Computed properties of Ti4Co3IrSb4 (P-43m)

This crystal was built from TiCoSb (F-43m) by replacing 25% of the Co by Ir in an ordered pattern.

VASP relaxed the cell in r2SCAN, with PBE PAW potentials (Ti_sv, Co, Sb, Ir), a 450 eV cutoff, Gaussian smearing of 0.02 eV. That geometry also served for mBJ (VASP).

Computing times, on virtual CPUs of a shared Intel Xeon server
Method | k-points | One run
r2SCAN (VASP) | 5×5×5 | 5.7 min on 1 CPU
mBJ (VASP) | 5×5×5 | 16 min on 1 CPU
One run is the wall time to compute the 12-atom cell from scratch, at fixed geometry with those k-points, plus any analysis of its bands, orbitals and charges, which differs between methods.

The properties listed below are for a state with no moment on Co. Spin-orbit coupling is left out of the properties listed below, though the crystal holds Ir.

Property | r2SCAN | mBJ
Band gap (eV) | 0.90 | 0.77
Formation energy (eV/atom) | −0.733 | n/a
Volume per atom (Å³) | 17.42 | n/a
Harmonic-mean electron mass (m_e) | 1.715 | n/a

In r2SCAN the gap is direct in this ordered cell; the valence edge is mainly Ti d; the conduction edge is mainly Co d and Ti d. The hybrid HSE06 in the program VASP has no result, as it failed a test of convergence.

At 0 K, the machine-learned potential PET-OMat-S finds no imaginary vibration at the zone centre. Its r2SCAN energy of mixing from TiCoSb and TiIrSb in the F-43m structure is +17 meV/atom.

The crystal is cubic (P-43m). Its primitive cell in JSON:
{"lattice_angstrom": [[0.0, 5.9349, 0.0], [0.0, 0.0, 5.9349], [5.9349, 0.0, 0.0]], "species": ["Ti", "Ti", "Ti", "Ti", "Ir", "Co", "Co", "Co", "Sb", "Sb", "Sb", "Sb"], "fractional": [[0.0032, 0.0032, 0.0032], [0.0032, 0.4968, 0.4968], [0.4968, 0.0032, 0.4968], [0.4968, 0.4968, 0.0032], [0.75, 0.75, 0.75], [0.75, 0.25, 0.25], [0.25, 0.75, 0.25], [0.25, 0.25, 0.75], [0.493, 0.493, 0.493], [0.493, 0.007, 0.007], [0.007, 0.493, 0.007], [0.007, 0.007, 0.493]]}